Relaxed structures: Hf3TiS5Se3

In Hf3TiS5Se3, every Hf atom was replaced by Zr, Mo or Sn. Each began in the structure of Hf3TiS5Se3, and the atoms and the lattice relaxed within its symmetry.

Mo3TiS5Se3 (P3m1), unstable to distortion according to a learned potential, relaxed in rVV10:
{"group": "P3m1", "cell": {"a": 3.351, "c": 24.218}, "sites": [["Mo", "1a", 0, 0, 0.2557], ["Mo", "1a", 0, 0, 0.4944], ["Mo", "1a", 0, 0, 0.7501], ["S", "1b", "1/3", "2/3", 0.4324], ["S", "1b", "1/3", "2/3", 0.6871], ["S", "1c", "2/3", "1/3", 0.0623], ["S", "1c", "2/3", "1/3", 0.3177], ["S", "1c", "2/3", "1/3", 0.8129], ["Se", "1b", "1/3", "2/3", 0.184], ["Se", "1b", "1/3", "2/3", 0.9339], ["Se", "1c", "2/3", "1/3", 0.5661], ["Ti", "1a", 0, 0, 0.0034]]}

Mo3TiS5Se3 (P3m1), held on the lattice of Hf3TiS5Se3, relaxed in rVV10:
{"group": "P3m1", "cell": {"a": 3.669, "c": 23.807}, "sites": [["Mo", "1a", 0, 0, 0.2592], ["Mo", "1a", 0, 0, 0.4951], ["Mo", "1a", 0, 0, 0.7471], ["S", "1b", "1/3", "2/3", 0.4392], ["S", "1b", "1/3", "2/3", 0.6889], ["S", "1c", "2/3", "1/3", 0.0567], ["S", "1c", "2/3", "1/3", 0.3151], ["S", "1c", "2/3", "1/3", 0.8048], ["Se", "1b", "1/3", "2/3", 0.1916], ["Se", "1b", "1/3", "2/3", 0.9366], ["Se", "1c", "2/3", "1/3", 0.5626], ["Ti", "1a", 0, 0, 0.0031]]}
